Crystal record: TiV3In2C2 (P3m1)

The starting structure is a calculated one from the Open Quantum Materials Database.

We optimised the atoms and lattice with plane-wave r2SCAN in our DFT code, keeping the symmetry. We then ran RPA@r2SCAN (VASP) on the result. For comparison we relaxed it with the hybrid HSE06 (our DFT code) and PBEsol (our DFT code).

Computing times, on virtual CPUs of a shared AMD EPYC server
Method | k-points | One run
r2SCAN (our DFT code) | 15×15×3 | 66 s on 1 CPU
r2SCAN (VASP) | 15×15×3 | not given
PBEsol (our DFT code) | 15×15×3 | 46 s on 1 CPU
MVS (VASP) | 15×15×3 | not given
r2SCAN+D3(BJ) (our DFT code) | 15×15×3 | 42 s on 1 CPU
HSE06 (our DFT code) | 12×12×3 | 64 s on 6 CPUs
RPA@r2SCAN (VASP) | n/a | not given
One run is the wall time to compute the 8-atom cell from scratch, at fixed geometry with those k-points, plus any analysis of its bands, orbitals and charges, which differs between methods. The RPA's time for a cell covers about twenty starts of its program, on the primitive cell and several k-meshes, which count as one run.

The formation energy's elemental references include diamond-cubic C. The RPA's numerical error is about 5 meV per atom in a crystal with a clear gap and 15 in one without, or at times three times that, so it doesn't resolve smaller differences. HSE06 tends to make a metal's bands too wide and its moments too large, so a GGA is often nearer to measurement. The density of states is a broadened average over interpolated bands, and can be 20% or more from the value at the Fermi level itself.

Property | r2SCAN | HSE06 | PBEsol | RPA@r2SCAN
Formation energy (eV/atom) | −0.551 | −0.547 | −0.517 | −0.485
Volume per atom (Å³) | 13.62 | 13.37 | 13.33 | n/a
Density of states at E_F (states/eV per atom) | 0.61 | 0.35 | 0.60 | n/a

It has no band gap in r2SCAN, and the states at the Fermi level are mainly V d. It has none in HSE06 either.

At 0 K, the machine-learned potential SevenNet-0 finds no imaginary vibration in a supercell of 32 atoms.

The crystal is trigonal (P3m1). Its primitive cell in extended XYZ format, in Å:
8
Lattice="3.026 0 0 -1.513 2.6206 0 0 0 13.7379" pbc="T T T"
C 1.513 0.874 5.81
C 1.513 0.874 12.576
Ti 0 0 13.736
V 0 0 4.771
V 0 1.747 6.857
V 0 1.747 11.513
In 0 0 9.188
In 0 1.747 2.442